Relaxed structures: Al2PAs

Biaxial strain was applied to Al2PAs in the (0001) plane. Positive strain is tensile. Indices refer to the conventional cell of the ordered crystal (R3m). On the cubic axes of the simpler crystal in which P and As aren't told apart, (0001) is of the type {111}. The atoms and the rest of the lattice relaxed, so that the only stress is the imposed one.

Al2PAs (R3m), -1% biaxial strain in the (0001) plane, relaxed in PBEsol (VASP):
{"group": "R3m", "cell": {"a": 3.902, "c": 19.423}, "sites": [["Al", "3a", 0, 0, 0.003], ["Al", "3a", 0, 0, 0.4979], ["As", "3a", 0, 0, 0.6242], ["P", "3a", 0, 0, 0.125]]}

Al2PAs (R3m), -0.5% biaxial strain in the (0001) plane, relaxed in PBEsol (VASP):
{"group": "R3m", "cell": {"a": 3.922, "c": 19.368}, "sites": [["Al", "3a", 0, 0, 0.5023], ["Al", "3a", 0, 0, 0.9972], ["As", "3a", 0, 0, 0.3756], ["P", "3a", 0, 0, 0.8749]]}

Al2PAs (R3m), +0.5% biaxial strain in the (0001) plane, relaxed in PBEsol (VASP):
{"group": "R3m", "cell": {"a": 3.961, "c": 19.262}, "sites": [["Al", "3a", 0, 0, 0.5027], ["Al", "3a", 0, 0, 0.9976], ["As", "3a", 0, 0, 0.3751], ["P", "3a", 0, 0, 0.8745]]}

Al2PAs (R3m), +1% biaxial strain in the (0001) plane, relaxed in PBEsol (VASP):
{"group": "R3m", "cell": {"a": 3.981, "c": 19.21}, "sites": [["Al", "3a", 0, 0, 0.5029], ["Al", "3a", 0, 0, 0.9978], ["As", "3a", 0, 0, 0.3749], ["P", "3a", 0, 0, 0.8743]]}

Al2PAs (R3m), +1% biaxial strain in the (0001) plane, other dimensions held, relaxed in PBEsol (VASP):
{"group": "R3m", "cell": {"a": 3.981, "c": 19.315}, "sites": [["Al", "3a", 0, 0, 0.5027], ["Al", "3a", 0, 0, 0.9977], ["As", "3a", 0, 0, 0.3751], ["P", "3a", 0, 0, 0.8745]]}
